Computed properties of Zr2Cu3In2 (R-3m)

Zr2Cu3In2 was built from Zr2Ir3In2 (R-3m) by replacing Ir by Cu.

The geometry is from r2SCAN (our DFT code, 500 eV cutoff) under symmetry constraints. Values from PBEsol (our DFT code), the machine-learned potential SevenNet-l3i5 and BEEF-vdW (VASP) follow a separate relaxation.

Computing times, on virtual CPUs of a shared AMD EPYC server
Method | k-points | One run
r2SCAN (our DFT code) | 10×10×10 | 94 s on 1 CPU
PBEsol (our DFT code) | 10×10×10 | 61 s on 1 CPU
BEEF-vdW (VASP) | 10×10×10 | not given
HSE06 (our DFT code) | 8×8×8 | 51 s on 8 CPUs
SevenNet-l3i5 | n/a | under 1 s on 1 CPU
One run is the wall time to compute the 7-atom cell from scratch, at fixed geometry with those k-points, plus any analysis of its bands, orbitals and charges, which differs between methods.

BEEF-vdW is a GGA with nonlocal correlation for dispersion forces, fitted with surface chemistry in mind. The density of states is a broadened average over interpolated bands, and can be 20% or more from the value at the Fermi level itself.

Property | r2SCAN | PBEsol | SevenNet-l3i5 | BEEF-vdW
Formation energy (eV/atom) | −0.111 | −0.091 | −0.076 | −0.046
Volume per atom (Å³) | 18.46 | 18.04 | 19.11 | 19.30
Bulk modulus (GPa) | n/a | 105 | 87 | n/a
Density of states at E_F (states/eV per atom) | 0.60 | 0.63 | n/a | 0.68
Shear modulus (GPa) | n/a | 27 | 14 | n/a
Debye temperature from elasticity (K) | n/a | 239 | 171 | n/a
Highest phonon at Γ (cm⁻¹) | n/a | 205 | 185 | n/a

It has no band gap in r2SCAN, and the states at the Fermi level are mainly Zr d. It has none in HSE06 either.

At 0 K, PBEsol finds an imaginary vibration in a supercell of 448 atoms, which may only come from too few k-points.

The crystal is trigonal (R-3m). Its primitive cell in extended XYZ format, in Å:
7
Lattice="-4.4625 0 0 2.2312 -3.8646 0 2.2312 1.2882 7.491" pbc="T T T"
Zr -2.231 -1.288 1.07
Zr 2.231 -1.288 6.421
In 0 0 2.932
In 0 -2.576 4.559
Cu 0 0 0
Cu 0 0 5.684
Cu 0 -2.576 1.806